Crystal record: Li4Cd2SiGeO8 (C2)

This crystal was modelled from Li2CdGeO4 (C2221; itself made from LiAlO2 by substitution) by replacing 50% of the Ge by Si in an ordered pattern.

PBE: plane-wave DFT (VASP), gave the structure
HSE06@PBE: hybrid DFT (GPAW), at the PBE geometry
MACE-MPA-0+D3(BJ): machine-learned potential, relaxed for itself

Computing times, on virtual CPUs of a shared server
Method | k-points | One run
PBE (VASP) | 4×4×4 | not given
revTPSS (VASP) | 4×4×4 | not given
HSE06@PBE (GPAW) | 3×3×2 | 2 min on 4 CPUs
MACE-MPA-0+D3(BJ) | n/a | under 1 s on 1 CPU
One run is the wall time to compute the 16-atom cell from scratch, at fixed geometry with those k-points, plus any analysis of its bands, orbitals and charges, which differs between methods.

Monoclinic, C2 (No. 5), with a = 8.142 Å, b = 7.578 Å, c = 6.469 Å, β = 90.2°
Li 2a (0, 0.322, 0), 4c (0.192, 0.001, 0.252), 2b (0, 0.673, 1/2)
O 4c (0.331, 0.024, 0.017), 4c (0.021, 0.803, 0.229), 4c (0.020, 0.206, 0.289), 4c (0.159, 0.464, 0.521)
Si 2b (0, 0.329, 1/2)
Ge 2a (0, 0.673, 0)
Cd 4c (0.179, 0.005, 0.741)

Li has 4 O at 1.91 to 2.11 Å; Cd has 4 O at 2.17 to 2.24 Å; Si has 4 O at 1.66 Å.

At 0 K, MACE-MPA-0+D3(BJ) finds no imaginary vibration at the zone centre.

Property | Method and value
Band gap (eV) | PBE gives 2.64, HSE06@PBE gives 4.16
Formation energy (eV/atom) | PBE gives −1.968, MACE-MPA-0+D3(BJ) gives −2.141
Volume per atom (Å³) | PBE gives 12.47, MACE-MPA-0+D3(BJ) gives 12.18
Bulk modulus (GPa) | MACE-MPA-0+D3(BJ) gives 80
Harmonic-mean electron mass (m_e) | PBE gives 0.446

In PBE the gap is direct; the valence edge is mainly O p.